Relaxed structures: Cu5Sn

Shear strain was applied to Cu5Sn between [1-100] and [0001]. The strain is the decrease of the right angle between them, in hundredths of a radian. Only the atoms relaxed in the strained cells.

Cu5Sn (R32), +0.75% shear strain between [1-100] and [0001], relaxed in r2SCAN (VASP):
{"group": "C2", "cell": {"a": 7.965, "b": 4.598, "c": 5.051, "beta": 121.28}, "sites": [["Cu", "2a", 0, 0.3225, 0], ["Cu", "4c", 0.1617, 0.8386, 0.0003], ["Cu", "4c", 0.1679, 0.0001, 0.5036], ["Sn", "2b", 0, 0.5002, 0.5]]}

Cu5Sn (R32), +0.75% shear strain between [1-100] and [0001], relaxed in PBEsol (VASP):
{"group": "C2", "cell": {"a": 7.928, "b": 4.577, "c": 5.027, "beta": 121.29}, "sites": [["Cu", "2a", 0, 0.3221, 0], ["Cu", "4c", 0.1615, 0.8387, 0.0003], ["Cu", "4c", 0.1684, 0.0001, 0.5054], ["Sn", "2b", 0, 0.5002, 0.5]]}

Cu5Sn (R32), +1.5% shear strain between [1-100] and [0001], relaxed in r2SCAN (VASP):
{"group": "C2", "cell": {"a": 7.965, "b": 4.598, "c": 5.034, "beta": 120.96}, "sites": [["Cu", "2a", 0, 0.322, 0], ["Cu", "4c", 0.1619, 0.8385, 0.0006], ["Cu", "4c", 0.1678, 0.0003, 0.5035], ["Sn", "2b", 0, 0.5005, 0.5]]}

Cu5Sn (R32), +1.5% shear strain between [1-100] and [0001], relaxed in PBEsol (VASP):
{"group": "C2", "cell": {"a": 7.928, "b": 4.577, "c": 5.01, "beta": 120.97}, "sites": [["Cu", "2a", 0, 0.3217, 0], ["Cu", "4c", 0.1617, 0.8386, 0.0007], ["Cu", "4c", 0.1684, 0.0003, 0.5053], ["Sn", "2b", 0, 0.5006, 0.5]]}

Cu5Sn (R32), +2.25% shear strain between [1-100] and [0001], relaxed in r2SCAN (VASP):
{"group": "C2", "cell": {"a": 7.965, "b": 4.598, "c": 5.017, "beta": 120.65}, "sites": [["Cu", "2a", 0, 0.3215, 0], ["Cu", "4c", 0.1621, 0.8383, 0.0009], ["Cu", "4c", 0.1677, 0.0005, 0.5034], ["Sn", "2b", 0, 0.5009, 0.5]]}

Cu5Sn (R32), +2.25% shear strain between [1-100] and [0001], relaxed in PBEsol (VASP):
{"group": "C2", "cell": {"a": 7.928, "b": 4.577, "c": 4.993, "beta": 120.66}, "sites": [["Cu", "2a", 0, 0.3212, 0], ["Cu", "4c", 0.162, 0.8385, 0.001], ["Cu", "4c", 0.1683, 0.0005, 0.5053], ["Sn", "2b", 0, 0.5009, 0.5]]}
